Tetragonal Na2Fe2OSe2 from first principles

The starting structure is a calculated one from the Open Quantum Materials Database.

PBEsol: plane-wave DFT, gave the structure
PET-OMat-S: machine-learned potential, relaxed for itself

Computing times, on virtual CPUs of a shared AMD EPYC server
Method | k-points | One run
PBEsol | 9×9×9 | 69 s on 1 CPU
r2SCAN | 9×9×9 | 56 s on 1 CPU
HSE06 | 9×9×9 | 60 s on 16 CPUs
HSE12s | 9×9×9 | 62 s on 16 CPUs
PET-OMat-S | n/a | under 1 s on 1 CPU
PBEsol+DMFT (w2dynamics) | 10×10×10 | not given
One run is the wall time to compute the 7-atom cell from scratch, at fixed geometry with those k-points, plus any analysis of its bands, orbitals and charges, which differs between methods. DMFT's k-points and times are for primitive cells, which can have fewer atoms, and one run covers its bands and all the iterations of its loop.

Bulk Na2Fe2OSe2 was computed with parallel spins. At its relaxed geometry under PBEsol, the lower of two antiparallel starts ends within 15 meV per magnetic atom, so the true order is left open.

The crystal is tetragonal (I4/mmm). Its primitive cell in POSCAR format:
Na2Fe2OSe2
1.0
0 -4.0036 0
-4.0036 0 0
2.0018 -2.0018 -7.3433
O Na Fe Se
1 2 2 2
Direct
0 0 0
0.1726 0.8274 0.6549
0.8274 0.1726 0.3451
0.5 0 0
0 0.5 0
0.3783 0.6217 0.2434
0.6217 0.3783 0.7566

At 0 K, PBEsol finds it unstable, with imaginary vibration at the zone centre (down to 55i cm⁻¹), though r2SCAN in a DFT program finds no imaginary vibration at the zone centre.

Property | PBEsol | PET-OMat-S
Formation energy (eV/atom) | −0.746 | n/a
Spin moment per atom (μB) | 1.08 | n/a
Volume per atom (Å³) | 16.82 | 18.56
Bulk modulus (GPa) | 48 | 50

It has no band gap in PBEsol, and the states at the Fermi level are mainly Fe d. r2SCAN in a DFT program disagrees on the formation energy, giving −1.037 eV/atom. Dynamical mean-field theory (PBEsol+DMFT in w2dynamics; U = 7.2 eV and J = 0.82 eV on Fe d; a static U of 8 eV on O p and 3 eV on Se p) describes the paramagnet at 600 K. Such results depend on U and J, and a gap is typically 0.6 eV off. The paramagnet is an insulator, whose states are 45% Fe d just below the gap and 92% just above. It has a gap of about 0.7 eV and unscreened d moments of up to 3.5 μB.

The measured lattice constant a is 4.107 Å at 295 K (quoted by Stock and McCabe, 2017; one of 2 reports), while PBEsol gives 4.004 Å. The measured lattice constant c is 14.641 Å at 300 K (He et al., 2011), while PBEsol gives 14.687 Å. The measured ordered moment of Fe is 3 μB (Nejadsattari et al., 2015; it includes the orbital moment), while PBEsol gives 3.12 μB. The measured Debye temperature is 277 K from the heat capacity (He et al., 2011; spins or f levels may add to the heat capacity), while PBEsol gives 313 K. The Debye temperature follows from the speeds of sound in a polycrystal at 0 K. In tests on known crystals, the value measured from the low-temperature heat capacity was mostly within 10% of DFT's, but in a few cases 40% lower.